Relaxed structures: CoPt4

Biaxial strain was applied to CoPt4 in the (001) plane. Positive strain is tensile. The atoms and the rest of the lattice relaxed, so that the only stress is the imposed one.

CoPt4 (I4/mmm), spin-polarized, relaxed in LDA (Quantum ESPRESSO):
{"group": "I4/mmm", "cell": {"a": 2.703, "c": 18.999}, "sites": [["Co", "2a", 0, 0, 0], ["Pt", "4e", 0, 0, 0.1973], ["Pt", "4e", 0, 0, 0.4091]]}

CoPt4 (I4/mmm), spin-polarized, relaxed in r2SCAN-L (VASP):
{"group": "I4/mmm", "cell": {"a": 2.753, "c": 19.562}, "sites": [["Co", "2a", 0, 0, 0], ["Pt", "4e", 0, 0, 0.1974], ["Pt", "4e", 0, 0, 0.4092]]}

CoPt4 (I4/mmm), -1.6% biaxial strain in the (001) plane, spin-polarized, relaxed in PBEsol (VASP) (doubtful):
{"group": "I4/mmm", "cell": {"a": 2.677, "c": 19.537}, "sites": [["Co", "2a", 0, 0, 0], ["Pt", "4e", 0, 0, 0.1973], ["Pt", "4e", 0, 0, 0.4089]]}

CoPt4 (I4/mmm), -0.8% biaxial strain in the (001) plane, spin-polarized, relaxed in PBEsol (VASP) (doubtful):
{"group": "I4/mmm", "cell": {"a": 2.699, "c": 19.353}, "sites": [["Co", "2a", 0, 0, 0], ["Pt", "4e", 0, 0, 0.1974], ["Pt", "4e", 0, 0, 0.4088]]}

CoPt4 (I4/mmm), +0.8% biaxial strain in the (001) plane, spin-polarized, relaxed in PBEsol (VASP) (doubtful):
{"group": "I4/mmm", "cell": {"a": 2.743, "c": 18.979}, "sites": [["Co", "2a", 0, 0, 0], ["Pt", "4e", 0, 0, 0.1975], ["Pt", "4e", 0, 0, 0.4088]]}

CoPt4 (I4/mmm), +1.6% biaxial strain in the (001) plane, spin-polarized, relaxed in PBEsol (VASP) (doubtful):
{"group": "I4/mmm", "cell": {"a": 2.764, "c": 18.79}, "sites": [["Co", "2a", 0, 0, 0], ["Pt", "4e", 0, 0, 0.1975], ["Pt", "4e", 0, 0, 0.4089]]}

CoPt4 (I4/mmm), +1.6% biaxial strain in the (001) plane, spin-polarized, relaxed in LDA (Quantum ESPRESSO):
{"group": "I4/mmm", "cell": {"a": 2.746, "c": 18.624}, "sites": [["Co", "2a", 0, 0, 0], ["Pt", "4e", 0, 0, 0.1974], ["Pt", "4e", 0, 0, 0.4092]]}

CoPt4 (I4/mmm), +1.6% biaxial strain in the (001) plane, spin-polarized, relaxed in r2SCAN-L (VASP):
{"group": "I4/mmm", "cell": {"a": 2.798, "c": 19.177}, "sites": [["Co", "2a", 0, 0, 0], ["Pt", "4e", 0, 0, 0.1975], ["Pt", "4e", 0, 0, 0.4092]]}

CoPt4 (I4/mmm), +1.6% biaxial strain in the (001) plane, other dimensions held, spin-polarized, relaxed in PBEsol (VASP) (doubtful):
{"group": "I4/mmm", "cell": {"a": 2.764, "c": 19.167}, "sites": [["Co", "2a", 0, 0, 0], ["Pt", "4e", 0, 0, 0.1976], ["Pt", "4e", 0, 0, 0.4087]]}
